CsB2VO6 (Pmn21)

The starting structure is that of KB2TaO6 (Pmn21), with Ta replaced by V, and K replaced by Cs.

VASP relaxed the atoms and the lattice in PBE+U, with PBE PAW potentials (B, O, V_pv, Cs_sv), a 520 eV cutoff, Gaussian smearing of 0.05 eV, U = 3.25 eV on V d and 3×5×3 k-points along the computed cell's own vectors. r2SCAN was run once at that geometry, with no U, from the same starting spins. The spins are collinear and spin–orbit coupling is left out, so no moment has an orbital part. An atom's moment is the part within a sphere round it, so the atoms' moments needn't add up to the cell's.

Computing times, on virtual CPUs of a shared server
Method | k-points | Work | Runs | Total CPU time
PBE+U (VASP) | 3×5×3 | 1 cell of 20 atoms, relaxed | 15 | 82 min
r2SCAN (VASP) | 3×5×3 | 1 cell of 20 atoms, fixed geometry | 1 | 23 min
A total includes any relaxation, mostly from another method's geometry, and further runs for band edges, spin states, other properties or references, whose cells and meshes can differ.

The PBE+U formation energy is against the pure elements, each relaxed by the same method but with no U on V. It includes the fitted corrections of Wang et al. (2021) that the Materials Project uses: −0.687 eV for each O and −1.700 eV for each V. In a test on known compounds, such values lay typically 0.05 eV per atom from measured enthalpies, and over 0.18 in one case of ten. It doesn't show whether the crystal is stable against other compounds.

The crystal is orthorhombic (Pmn21). Its 20-atom cell in JSON:
{"lattice_angstrom": [[7.4009, 0.0, 0.0], [0.0, 4.5338, 0.0], [0.0, 0.0, 9.3423]], "species": ["B", "B", "B", "B", "O", "O", "O", "O", "O", "O", "O", "O", "O", "O", "O", "O", "V", "V", "Cs", "Cs"], "fractional": [[0.6661, 0.0086, 0.4561], [0.1661, 0.9914, 0.9561], [0.3339, 0.0086, 0.4561], [0.8339, 0.9914, 0.9561], [0.8211, 0.0496, 0.3805], [0.1789, 0.0496, 0.3805], [0.3211, 0.9504, 0.8805], [0.0, 0.4925, 0.243], [0.5, 0.5075, 0.743], [0.1758, 0.0466, 0.0997], [0.8242, 0.0466, 0.0997], [0.6789, 0.9504, 0.8805], [0.3242, 0.9534, 0.5997], [0.0, 0.9733, 0.8836], [0.6758, 0.9534, 0.5997], [0.5, 0.0267, 0.3836], [0.0, 0.1328, 0.2446], [0.5, 0.8672, 0.7446], [0.5, 0.5108, 0.1293], [0.0, 0.4892, 0.6293]]}

Spin moments in μB, in the same order of atoms:
PBE+U: 0.00 0.00 0.00 0.00 0.00 0.00 0.00 0.00 0.00 0.00 0.00 0.00 0.00 0.00 0.00 0.00 0.00 0.00 0.00 0.00
r2SCAN: 0.00 0.00 0.00 0.00 0.00 0.00 0.00 0.00 0.00 0.00 0.00 0.00 0.00 0.00 0.00 0.00 0.00 0.00 0.00 0.00

Net spin moment of the 20-atom cell: PBE+U gives 0.00 μB, r2SCAN gives 0.00 μB
Formation energy: PBE+U gives −2.624 eV/atom
Volume: PBE+U gives 15.67 Å³ per atom

In PBE+U the state given has no atom with a moment of 0.1 μB or more, and a gap at the computed k-points. Its spins started with sizes of 3 μB on V. The crystal was first relaxed from a start with parallel spins, and one other pattern of signs was then tried at that geometry. That ended with much the same moments as the first. An order that wasn't tried may lie lower. The relaxation kept the symmetry of the atoms and their starting spins. Any distortions of under 0.02 Å were then averaged out.